Crystal record: RhCo4 (C2/m)

RhCo4 was built from IrCo4 (C2/m; itself made from Co by substitution) by replacing Ir by Rh.

How was it computed?
The geometry is from PBEsol (VASP, 450 eV cutoff) under symmetry constraints. Single-point runs followed with r2SCAN (VASP). Values from the machine-learned potential PET-OMat-S follow a separate relaxation.

Computing times, on virtual CPUs of a shared Intel Xeon server
Method | k-points | One run
PBEsol (VASP) | 14×14×14 | not given
r2SCAN (VASP) | 14×14×14 | not given
PET-OMat-S | n/a | under 1 s on 1 CPU
PBEsol+DMFT (w2dynamics) | 14×14×14 | 9.7 min on 16 CPUs
One run is the wall time to compute the 5-atom cell from scratch, at fixed geometry with those k-points, plus any analysis of its bands, orbitals and charges, which differs between methods. DMFT's k-points and times are for primitive cells, which can have fewer atoms, and one run covers its bands and all the iterations of its loop.

The density of states is a broadened average over interpolated bands, and can be 20% or more from the value at the Fermi level itself. Bulk RhCo4 (RhCo4) was computed with parallel spins. At its relaxed geometry under PBEsol, the lower of two antiparallel starts ends about 15 meV per magnetic atom higher, and no other order was tried.

Where are the atoms?
The crystal is monoclinic (C2/m). Its primitive cell in POSCAR format:
RhCo4
1.0
0 -2.5397 0
-4.1576 1.2699 -0.008
-1.0406 1.2699 -5.2921
Co Rh
4 1
Direct
0.3962 0.7035 0.0889
0.6038 0.2965 0.9111
0.1938 0.0962 0.2913
0.8062 0.9038 0.7087
0 0.5 0.5

What is known of its stability?
At 0 K, PET-OMat-S finds no imaginary vibration in a supercell of 80 atoms. In PBEsol it is unstable against its elements.

What does the calculation predict?
Property | PBEsol | PET-OMat-S | r2SCAN
Formation energy (eV/atom) | 0.066 | 0.046 | n/a
Spin moment per atom (μB) | 1.45 | n/a | 1.65
Volume per atom (Å³) | 11.17 | 11.66 | n/a
Bulk modulus (GPa) | n/a | 156 | n/a
Density of states within 0.4 eV of E_F (states/eV per atom) | 1.33 | n/a | 0.87

It has no band gap in PBEsol, and the states at the Fermi level are mainly Co d and Rh d. Dynamical mean-field theory (PBEsol+DMFT in w2dynamics; U = 7.3 eV and J = 0.88 eV on Co d; U = 4.5 eV and J = 0.67 eV on Rh d) describes the paramagnet at 600 K. Such results depend on U and J. The paramagnet is a Fermi liquid. It has a mass enhancement of 2.1 and unscreened d moments of up to 0.7 μB.